Orthorhombic InAl2N2Sb from first principles

This crystal was modelled from InGa2As2Sb (Imm2; itself made from GaAs by substitution) by replacing As by N, then replacing Ga by Al.

The geometry is from PBEsol (VASP, 520 eV cutoff) under symmetry constraints. Values from the machine-learned potential MACE-MPA-0 follow a separate relaxation.

Computing times, on virtual CPUs of a shared server
Method | k-points | One run
PBEsol (VASP) | 12×12×12 | 6.8 min on 4 CPUs
revTPSS (VASP) | 12×12×12 | 7.6 min on 8 CPUs
MACE-MPA-0 | n/a | under 1 s on 1 CPU
One run is the wall time to compute the 6-atom cell from scratch, at fixed geometry with those k-points, plus any analysis of its bands, orbitals and charges, which differs between methods.

A machine-learned potential finds that this structure, once disturbed, distorts and gains at least 55 meV per atom. The density of states is a broadened average over interpolated bands, and can be 20% or more from the value at the Fermi level itself.

Orthorhombic, Imm2 (No. 44), with a = 3.134 Å, b = 12.112 Å, c = 5.221 Å
Al 4d (0, 0.2846, 0.053)
N 4d (0, 0.2064, 0.746)
In 2a (0, 0, 0.829)
Sb 2b (1/2, 0, 0.323)

Formation energy (eV/atom): PBEsol gives −0.624, MACE-MPA-0 gives −0.582
Volume per atom (Å³): PBEsol gives 16.52, MACE-MPA-0 gives 17.38
Density of states within 0.4 eV of E_F (states/eV per atom): PBEsol gives 0.18

It has no band gap in PBEsol.

At 0 K, MACE-MPA-0 finds it unstable, with imaginary vibration at the zone centre (down to 50i cm⁻¹).